Ag2SnAsSe2S2 (P1)

This crystal was derived from Ag2SnAsSe4 (P1) by making a 1 + 1 superlattice of Se and S (001) planes (on the ordered crystal's own axes).

Method
VASP relaxed the cell in r2SCAN, with PBE PAW potentials (S, As, Se, Ag, Sn_d), a 450 eV cutoff, Gaussian smearing of 0.1 eV. That geometry also served for the hybrid HSE06 (VASP). A copy was also relaxed with PBEsol (VASP) and the machine-learned potential PET-OMAD-S.

Computing times, on virtual CPUs of a shared Intel Xeon server
Method | k-points | One run
r2SCAN (VASP) | 10×6×6 | not given
r2SCAN (GPAW) | 10×6×6 | 9.5 min on 8 CPUs
PBEsol (VASP) | 10×6×6 | not given
MS1 (VASP) | 10×6×6 | not given
r2SCAN+rVV10 (VASP) | 10×6×6 | not given
HSE06 (VASP) | 10×6×6 | not given
PET-OMAD-S | n/a | under 1 s on 1 CPU
One run is the wall time to compute the 8-atom cell from scratch, at fixed geometry with those k-points, plus any analysis of its bands, orbitals and charges, which differs between methods. HSE06 (VASP) takes its exact exchange from every second k-point along each axis.

The formation energy's elemental references include the S8 molecule. HSE06 tends to make a metal's bands too wide and its moments too large, so a GGA is often nearer to measurement. The density of states is a broadened average over interpolated bands, and can be 20% or more from the value at the Fermi level itself.

Structure
The crystal is triclinic, P1 (No. 1), with a = 4.090 Å, b = 6.699 Å, c = 6.833 Å, α = 82.6°, β = 88.8°, γ = 73.3°. Its sites are As (0.539, 0.002, 0.513); S (0.012, 0.781, 0.370), (0.627, 0.810, 0.820); Se (0.282, 0.282, 0.085), (0.785, 0.275, 0.601); Ag (0.010, 0.984, 0.002), (0.226, 0.545, 0.742); Sn (0.710, 0.507, 0.239).

Properties
Formation energy (eV/atom): r2SCAN gives −0.195, PBEsol gives −0.177, PET-OMAD-S gives −0.181
Volume per atom (Å³): r2SCAN gives 22.22, PBEsol gives 20.45, PET-OMAD-S gives 20.32
Density of states within 0.4 eV of E_F (states/eV per atom): r2SCAN gives 0.38, HSE06 gives 0.32, PBEsol gives 0.37

It has no band gap in r2SCAN, and the states at the Fermi level are mainly Se p, S p and Ag d. It has none in HSE06 either.

Stability
At 0 K, PET-OMAD-S finds it unstable against strain.